Relaxed structures: ScCo6InN2

One point defect at a time was put into ScCo6InN2: N vacancy; Sc vacancy; Co vacancy (site 2 of 3). The perfect cell has 40 atoms. Its lattice was held, and the atoms relaxed.

A neutral N vacancy in ScCo6InN2 (P4/mmm), 40-atom cell, spin-polarized, relaxed in PBEsol (VASP):
{"group": "I4mm", "cell": {"a": 7.569, "c": 15.166}, "sites": [["Co", "2a", 0, 0, 0.0005], ["Co", "2a", 0, 0, 0.2508], ["Co", "2a", 0, 0, 0.4971], ["Co", "2a", 0, 0, 0.7494], ["Co", "4b", 0, 0.5, 0.0001], ["Co", "4b", 0, 0.5, 0.2498], ["Co", "8d", 0, 0.2496, 0.124], ["Co", "8d", 0, 0.2496, 0.8752], ["Co", "8d", 0, 0.2497, 0.3761], ["Co", "8d", 0, 0.2501, 0.6261], ["In", "8c", 0.247, 0.247, 0.2517], ["N", "2a", 0, 0, 0.1267], ["N", "2a", 0, 0, 0.6201], ["N", "2a", 0, 0, 0.8761], ["N", "4b", 0, 0.5, 0.1241], ["N", "4b", 0, 0.5, 0.3758], ["Sc", "8c", 0.2452, 0.2452, 0.4978]]}

A neutral Sc vacancy in ScCo6InN2 (P4/mmm), 40-atom cell, spin-polarized, relaxed in PBEsol (VASP):
{"group": "I4/mmm", "cell": {"a": 7.569, "c": 15.166}, "sites": [["Co", "8f", 0.25, 0.25, 0.25], ["Co", "8h", 0.2495, 0.2495, 0], ["Co", "16n", 0, 0.2502, 0.3753], ["Co", "16n", 0, 0.2505, 0.1249], ["In", "4d", 0, 0.5, 0.25], ["In", "4e", 0, 0, 0.2499], ["N", "16m", 0.2479, 0.2479, 0.1231], ["Sc", "2b", 0, 0, 0.5], ["Sc", "4c", 0, 0.5, 0]]}

A neutral Co vacancy (site 2 of 3) in ScCo6InN2 (P4/mmm), 40-atom cell, spin-polarized, relaxed in PBEsol (VASP):
{"group": "I4/mmm", "cell": {"a": 7.569, "c": 15.166}, "sites": [["Co", "2a", 0, 0, 0], ["Co", "4c", 0, 0.5, 0], ["Co", "4d", 0, 0.5, 0.25], ["Co", "4e", 0, 0, 0.2492], ["Co", "16n", 0, 0.2475, 0.3724], ["Co", "16n", 0, 0.2509, 0.1237], ["In", "8h", 0.2406, 0.2406, 0.5], ["N", "4e", 0, 0, 0.1241], ["N", "4e", 0, 0, 0.3718], ["N", "8g", 0, 0.5, 0.1259], ["Sc", "8f", 0.25, 0.25, 0.25]]}
